Computed properties of HfMo2TiO8 (P-42m)

HfMo2TiO8 was derived from HfZr2TiO8 (P222; itself made from HfO2 by substitution) by replacing Zr by Mo.

How was it computed?
We optimised the atoms and lattice with plane-wave r2SCAN in our DFT code, keeping the symmetry. For comparison we relaxed it with the hybrid HSE06 (our DFT code) and PBEsol (our DFT code).

Computing times, on virtual CPUs of a shared AMD EPYC server
Method | k-points | One run
r2SCAN (our DFT code) | 6×6×6 | 2.2 min on 1 CPU
PBEsol (our DFT code) | 6×6×6 | 72 s on 1 CPU
MS2 (VASP) | 6×6×6 | not given
SCAN+rVV10 (VASP) | 6×6×6 | not given
HSE06 (our DFT code) | 3×3×3 | 90 s on 1 CPU
PBEsol+DMFT (w2dynamics) | 8×8×8 | not given
One run is the wall time to compute the 12-atom cell from scratch, at fixed geometry with those k-points, plus any analysis of its bands, orbitals and charges, which differs between methods. Semilocal runs correct the energies, forces and stresses of HSE06 (our DFT code) for a coarse k-mesh, and a single run's time leaves them out. DMFT's k-points and times are for primitive cells, which can have fewer atoms, and one run covers its bands and all the iterations of its loop.

The HSE06 k-mesh is coarse, which can put its gap about 0.05 eV off. Bulk HfMo2TiO8 was computed with parallel spins. At its relaxed geometry under PBEsol, the lower of two antiparallel starts ends within 15 meV per magnetic atom, so the true order is left open.

What does the calculation predict?
Property | Method and value
Band gap (eV) | r2SCAN gives 0.33, HSE06 gives 1.59, PBEsol gives 0.00
Formation energy (eV/atom) | r2SCAN gives −2.685, HSE06 gives −2.540, PBEsol gives −2.455
Spin moment per atom (μB) | r2SCAN gives 0.33, HSE06 gives 0.33, PBEsol gives 0.33
Volume per atom (Å³) | r2SCAN gives 10.19, HSE06 gives 10.07, PBEsol gives 10.02

In r2SCAN the valence edge is mainly Mo d and O p; the conduction edge is mainly Ti d. Local-orbital LDA in the program SIESTA disagrees on the spin moment per atom, giving 0.17 μB. Dynamical mean-field theory (PBEsol+DMFT in w2dynamics; U = 3.7 eV and J = 0.53 eV on Mo d; a static U of 8 eV on O p) describes the paramagnet at 600 K. Such results depend on U and J, and a gap is typically 0.6 eV off. The paramagnet is an insulator, whose states are 75% Mo d just below the gap and 8% just above. It has a gap of about 0.8 eV and unscreened d moments of up to 1.8 μB.

What is known of its stability?
At 0 K, PBEsol finds no imaginary vibration at the zone centre, though the machine-learned potential SevenNet-l3i5 finds it unstable, with imaginary vibration at the zone centre (down to 232i cm⁻¹).

Where are the atoms?
The crystal is tetragonal (P-42m). Its primitive cell in extended XYZ format, in Å:
12
Lattice="5.0169 0 0 0 4.937 0 0 0 4.937" pbc="T T T"
O 3.966 1.116 3.584
O 1.441 1.353 3.822
O 1.05 1.116 1.353
O 3.576 1.353 1.115
O 1.05 3.821 3.584
O 3.576 3.584 3.822
O 3.966 3.821 1.353
O 1.441 3.584 1.115
Ti 2.508 2.469 0
Mo 0 2.469 2.469
Mo 0 0 0
Hf 2.508 0 2.469